Relaxed structures: Zr2Ti4TaMoGe4

In Zr2Ti4TaMoGe4, every Ti atom was replaced by V, Nb or Hf. Each began in the structure of Zr2Ti4TaMoGe4, and the atoms and the lattice relaxed within its symmetry.

Zr2Ti4TaMoGe4 (I4mm), relaxed in PBEsol (our DFT code):
{"group": "I4mm", "cell": {"a": 5.186, "c": 14.681}, "sites": [["Ge", "2a", 0, 0, 0.0549], ["Ge", "2a", 0, 0, 0.5538], ["Ge", "4b", 0, 0.5, 0.3158], ["Mo", "2a", 0, 0, 0.3669], ["Ta", "2a", 0, 0, 0.8661], ["Ti", "8c", 0.2493, 0.2493, 0.6863], ["Zr", "4b", 0, 0.5, 0.4999]]}

Zr2Ti4TaMoGe4 (I4mm), relaxed in N12 (VASP):
{"group": "I4mm", "cell": {"a": 5.18, "c": 14.625}, "sites": [["Ge", "2a", 0, 0, 0.0547], ["Ge", "2a", 0, 0, 0.5537], ["Ge", "4b", 0, 0.5, 0.316], ["Mo", "2a", 0, 0, 0.3668], ["Ta", "2a", 0, 0, 0.8657], ["Ti", "8c", 0.2493, 0.2493, 0.6862], ["Zr", "4b", 0, 0.5, 0.0006]]}

Zr2V4TaMoGe4 (I4mm), relaxed in N12 (VASP):
{"group": "I4mm", "cell": {"a": 5.087, "c": 14.276}, "sites": [["Ge", "2a", 0, 0, 0.059], ["Ge", "2a", 0, 0, 0.5578], ["Ge", "4b", 0, 0.5, 0.3124], ["Mo", "2a", 0, 0, 0.3647], ["Ta", "2a", 0, 0, 0.8652], ["V", "8c", 0.2492, 0.2492, 0.6856], ["Zr", "4b", 0, 0.5, 0.0022]]}

Zr2V4TaMoGe4 (I4mm), relaxed in r2SCAN (our DFT code):
{"group": "I4mm", "cell": {"a": 5.133, "c": 14.366}, "sites": [["Ge", "2a", 0, 0, 0.0594], ["Ge", "2a", 0, 0, 0.5584], ["Ge", "4b", 0, 0.5, 0.3122], ["Mo", "2a", 0, 0, 0.3639], ["Ta", "2a", 0, 0, 0.8642], ["V", "8c", 0.2492, 0.2492, 0.686], ["Zr", "4b", 0, 0.5, 0.0022]]}

Zr2V4TaMoGe4 (I4mm), relaxed in HSE06 (our DFT code):
{"group": "I4mm", "cell": {"a": 5.107, "c": 14.346}, "sites": [["Ge", "2a", 0, 0, 0.0599], ["Ge", "2a", 0, 0, 0.5588], ["Ge", "4b", 0, 0.5, 0.3121], ["Mo", "2a", 0, 0, 0.3651], ["Ta", "2a", 0, 0, 0.8647], ["V", "8c", 0.2489, 0.2489, 0.6858], ["Zr", "4b", 0, 0.5, 0.0013]]}

Zr2Nb4TaMoGe4 (I4mm), relaxed in N12 (VASP):
{"group": "I4mm", "cell": {"a": 5.297, "c": 14.705}, "sites": [["Ge", "2a", 0, 0, 0.0494], ["Ge", "2a", 0, 0, 0.5477], ["Ge", "4b", 0, 0.5, 0.3205], ["Mo", "2a", 0, 0, 0.3647], ["Nb", "8c", 0.2496, 0.2496, 0.6859], ["Ta", "2a", 0, 0, 0.8662], ["Zr", "4b", 0, 0.5, 0.0029]]}

Zr2Nb4TaMoGe4 (I4mm), relaxed in r2SCAN (our DFT code):
{"group": "I4mm", "cell": {"a": 5.349, "c": 14.781}, "sites": [["Ge", "2a", 0, 0, 0.0494], ["Ge", "2a", 0, 0, 0.5478], ["Ge", "4b", 0, 0.5, 0.3206], ["Mo", "2a", 0, 0, 0.3635], ["Nb", "8c", 0.2497, 0.2497, 0.6862], ["Ta", "2a", 0, 0, 0.8651], ["Zr", "4b", 0, 0.5, 0.0033]]}

Zr2Nb4TaMoGe4 (I4mm), relaxed in HSE06 (our DFT code):
{"group": "I4mm", "cell": {"a": 5.331, "c": 14.736}, "sites": [["Ge", "2a", 0, 0, 0.0502], ["Ge", "2a", 0, 0, 0.5487], ["Ge", "4b", 0, 0.5, 0.3201], ["Mo", "2a", 0, 0, 0.3642], ["Nb", "8c", 0.2498, 0.2498, 0.686], ["Ta", "2a", 0, 0, 0.8654], ["Zr", "4b", 0, 0.5, 0.003]]}

Zr2Hf4TaMoGe4 (I4mm), relaxed in N12 (VASP):
{"group": "I4mm", "cell": {"a": 5.386, "c": 14.983}, "sites": [["Ge", "2a", 0, 0, 0.0475], ["Ge", "2a", 0, 0, 0.5461], ["Ge", "4b", 0, 0.5, 0.3222], ["Hf", "8c", 0.2495, 0.2495, 0.6864], ["Mo", "2a", 0, 0, 0.3667], ["Ta", "2a", 0, 0, 0.8661], ["Zr", "4b", 0, 0.5, 0.0009]]}

Zr2Hf4TaMoGe4 (I4mm), relaxed in r2SCAN (our DFT code):
{"group": "I4mm", "cell": {"a": 5.46, "c": 15.045}, "sites": [["Ge", "2a", 0, 0, 0.0474], ["Ge", "2a", 0, 0, 0.5462], ["Ge", "4b", 0, 0.5, 0.3222], ["Hf", "8c", 0.2495, 0.2495, 0.687], ["Mo", "2a", 0, 0, 0.3654], ["Ta", "2a", 0, 0, 0.8647], ["Zr", "4b", 0, 0.5, 0.0013]]}

Zr2Hf4TaMoGe4 (I4mm), relaxed in HSE06 (our DFT code):
{"group": "I4mm", "cell": {"a": 5.458, "c": 15.035}, "sites": [["Ge", "2a", 0, 0, 0.0475], ["Ge", "2a", 0, 0, 0.5463], ["Ge", "4b", 0, 0.5, 0.3223], ["Hf", "8c", 0.2494, 0.2494, 0.6869], ["Mo", "2a", 0, 0, 0.3659], ["Ta", "2a", 0, 0, 0.865], ["Zr", "4b", 0, 0.5, 0.0008]]}

Zr2V4TaMoGe4 (I4mm), held on the lattice of Zr2Ti4TaMoGe4, relaxed in PBEsol (our DFT code):
{"group": "I4mm", "cell": {"a": 5.186, "c": 14.681}, "sites": [["Ge", "2a", 0, 0, 0.0599], ["Ge", "2a", 0, 0, 0.5587], ["Ge", "4b", 0, 0.5, 0.3121], ["Mo", "2a", 0, 0, 0.3629], ["Ta", "2a", 0, 0, 0.8642], ["V", "8c", 0.2491, 0.2491, 0.686], ["Zr", "4b", 0, 0.5, 0.0022]]}

Zr2V4TaMoGe4 (I4mm), held on the lattice of Zr2Ti4TaMoGe4, relaxed in N12 (VASP):
{"group": "I4mm", "cell": {"a": 5.181, "c": 14.623}, "sites": [["Ge", "2a", 0, 0, 0.0598], ["Ge", "2a", 0, 0, 0.5587], ["Ge", "4b", 0, 0.5, 0.312], ["Mo", "2a", 0, 0, 0.3646], ["Ta", "2a", 0, 0, 0.8648], ["V", "8c", 0.249, 0.249, 0.6857], ["Zr", "4b", 0, 0.5, 0.0019]]}

Zr2V4TaMoGe4 (I4mm), held on the lattice of Zr2Ti4TaMoGe4, relaxed in r2SCAN (our DFT code):
{"group": "I4mm", "cell": {"a": 5.237, "c": 14.752}, "sites": [["Ge", "2a", 0, 0, 0.0602], ["Ge", "2a", 0, 0, 0.5594], ["Ge", "4b", 0, 0.5, 0.3119], ["Mo", "2a", 0, 0, 0.3634], ["Ta", "2a", 0, 0, 0.8636], ["V", "8c", 0.249, 0.249, 0.6862], ["Zr", "4b", 0, 0.5, 0.0018]]}

Zr2V4TaMoGe4 (I4mm), held on the lattice of Zr2Ti4TaMoGe4, relaxed in HSE06 (our DFT code):
{"group": "I4mm", "cell": {"a": 5.224, "c": 14.705}, "sites": [["Ge", "2a", 0, 0, 0.0606], ["Ge", "2a", 0, 0, 0.5596], ["Ge", "4b", 0, 0.5, 0.3118], ["Mo", "2a", 0, 0, 0.3649], ["Ta", "2a", 0, 0, 0.864], ["V", "8c", 0.2484, 0.2484, 0.6859], ["Zr", "4b", 0, 0.5, 0.001]]}
